Computed properties of BiSbTe2Br2 (Pm)

This crystal was derived from BiTeI (P3m1) by replacing 50% of the Bi by Sb in an ordered pattern, then replacing I by Br.

VASP relaxed the cell in HSE06+D3, with PBE PAW potentials (Br, Sb_GW, Te_GW, Bi_d), a 450 eV cutoff, Gaussian smearing of 0.02 eV, 25% exact exchange screened at 0.2 1/Å, and energies, forces and stresses corrected to twice the k-points along each axis by r2SCAN's change. A copy was also relaxed with r2SCAN+D3(BJ) (our DFT code) and the machine-learned potential MACE-MPA-0+D3(BJ).

Computing times, on virtual CPUs of a shared AMD EPYC server
Method | k-points | One run
HSE06+D3 (VASP) | 2×3×2 | not given
r2SCAN+D3(BJ) (our DFT code) | 4×6×4 | 70 s on 1 CPU
GLLB-SC (GPAW) | 4×6×4 | not given
RS-DDH (VASP) | 2×3×2 | not given
MACE-MPA-0+D3(BJ) | n/a | under 1 s on 1 CPU
One run is the wall time to compute the 6-atom cell from scratch, at fixed geometry with those k-points, plus any analysis of its bands, orbitals and charges, which differs between methods. One run of RS-DDH (VASP) leaves out the run for its permittivity. Semilocal runs correct the energies, forces and stresses of HSE06+D3 (VASP) for a coarse k-mesh, and a single run's time leaves them out.

Spin-orbit coupling is left out of the properties listed below, though the crystal holds Bi, Sb and Te. The formation energy's elemental references include the Br2 molecule. HSE06+D3 (VASP): In tests on layered crystals, this functional mostly had a layer's own lattice within 1%, but put the layers 2 to 3% too far apart. The HSE06+D3 k-mesh is coarse, which can put its gap about 0.1 eV off.

data_BiSbTe2Br2
_symmetry_space_group_name_H-M 'Pm'
_symmetry_Int_Tables_number 6
_cell_length_a 6.661
_cell_length_b 4.23
_cell_length_c 7.342
_cell_angle_alpha 90
_cell_angle_beta 90.06
_cell_angle_gamma 90
loop_
_atom_site_label
_atom_site_fract_x
_atom_site_fract_y
_atom_site_fract_z
Te1 0.2446 0.5 0.16
Te2 0.2445 0 0.6733
Br1 0.7066 0 0.3369
Br2 0.7164 0.5 0.8303
Sb1 0.9978 0 0.9973
Bi1 0.9794 0.5 0.5022

At 0 K, HSE06+D3 finds no imaginary vibration at the zone centre.

Band gap (eV): HSE06+D3 gives 1.54, r2SCAN+D3(BJ) gives 1.22
Formation energy (eV/atom): r2SCAN+D3(BJ) gives −0.566, MACE-MPA-0+D3(BJ) gives −0.552
Volume per atom (Å³): HSE06+D3 gives 34.47, r2SCAN+D3(BJ) gives 34.26, MACE-MPA-0+D3(BJ) gives 34.23
Bulk modulus (GPa): MACE-MPA-0+D3(BJ) gives 24

In HSE06+D3 the conduction edge is mainly Sb p and Bi p. rVV10 in our DFT code disagrees on the band gap, giving 0.74 eV.